Hexagonal RuPBr from first principles

RuPBr was derived from MoPCl (P-6m2; itself made from MoS2 by substitution) by replacing Cl by Br, then replacing Mo by Ru.

How was it computed?
rVV10: plane-wave DFT (our DFT code), gave the structure
r2SCAN+rVV10: meta-GGA DFT (our DFT code), relaxed for itself

Computing times, on virtual CPUs of a shared Intel Xeon (Granite Rapids) server
Method | k-points | One run
rVV10 (our DFT code) | 13×13×3 | 2 min on 1 CPU
r2SCAN+rVV10 (our DFT code) | 13×13×3 | 2.1 min on 2 CPUs
HSE06 (our DFT code) | 7×7×2 | 2.1 min on 4 CPUs
One run is the wall time to compute the 6-atom cell from scratch, at fixed geometry with those k-points, plus any analysis of its bands, orbitals and charges, which differs between methods.

A machine-learned potential finds that this structure, once disturbed, distorts and gains at least 195 meV per atom. The density of states is a broadened average over interpolated bands, and can be 20% or more from the value at the Fermi level itself. The formation energy's elemental references include the Br2 molecule and orthorhombic P. Bulk RuPBr was computed with parallel spins. At its relaxed geometry under rVV10, the lower of two antiparallel starts ends within 15 meV per magnetic atom, so the true order is left open. The geometry comes from the rVV10 functional, which tends to make lattice constants too large, by up to about 3%.

What does the calculation predict?
Formation energy (eV/atom): rVV10 gives 0.033, r2SCAN+rVV10 gives −0.029
Spin moment per atom (μB): rVV10 gives 0.62, r2SCAN+rVV10 gives 0.64
Volume per atom (Å³): rVV10 gives 21.56, r2SCAN+rVV10 gives 21.01
Density of states at E_F (states/eV per atom): rVV10 gives 0.59, r2SCAN+rVV10 gives 0.39

It has no band gap in rVV10. Local-orbital PBEsol in the program CP2K disagrees on the density of states at E_F, giving 1.66 states/eV per atom. LDA in the program VASP disagrees on the density of states at E_F, giving 0.86 states/eV per atom.

What is known of its stability?
In rVV10 it is unstable against its elements.

Where are the atoms?
{"space_group": "P-6m2 (No. 187)", "abc_angstrom": [3.506, 3.506, 12.154], "angles": [90, 90, 120], "sites": [["P", "2h", 0.3333, 0.6667, 0.1069], ["Br", "2i", 0.6667, 0.3333, 0.3481], ["Ru", "1e", 0.6667, 0.3333, 0], ["Ru", "1d", 0.3333, 0.6667, 0.5]]}